Computed properties of TaNbCN (P-6m2)

TaNbCN was built from TaNbN2 (P-6m2; itself made from NbN by substitution) by making a 2 + 2 superlattice of N and C (0001) planes.

Method
Structure relaxed by PBEsol in the program VASP. Relaxed separately: the machine-learned potential PET-MAD-S 1.6.

Computing times, on virtual CPUs of a shared server
Method | k-points | One run
PBEsol (VASP) | 14×14×3 | 2.6 min on 1 CPU
MS2 (VASP) | 14×14×3 | 4.6 min on 2 CPUs
PET-MAD-S 1.6 | n/a | under 1 s on 1 CPU
One run is the wall time to compute the 8-atom cell from scratch, at fixed geometry with those k-points, plus any analysis of its bands, orbitals and charges, which differs between methods.

The density of states is a broadened average over interpolated bands, and can be 20% or more from the value at the Fermi level itself. The formation energy's elemental references include diamond-cubic C.

Structure
The crystal is hexagonal (P-6m2). Its primitive cell in POSCAR format:
TaNbCN
1.0
2.979 0 0
-1.4895 2.5799 0
0 0 11.4156
C N Nb Ta
2 2 2 2
Direct
0.3333 0.6667 0.3717
0.3333 0.6667 0.6283
0.3333 0.6667 0.878
0.3333 0.6667 0.122
0.6667 0.3333 0
0.6667 0.3333 0.5
0.6667 0.3333 0.2509
0.6667 0.3333 0.7491

Stability
At 0 K, PET-MAD-S 1.6 finds no imaginary vibration in a supercell of 32 atoms.

Properties
Property | Method and value
Formation energy (eV/atom) | PBEsol gives −0.823, PET-MAD-S 1.6 gives −0.891
Volume per atom (Å³) | PBEsol gives 10.97, PET-MAD-S 1.6 gives 11.23
Bulk modulus (GPa) | PET-MAD-S 1.6 gives 256
Density of states within 0.4 eV of E_F (states/eV per atom) | PBEsol gives 0.48

It has no band gap in PBEsol, and the states at the Fermi level are mainly Ta d and Nb d.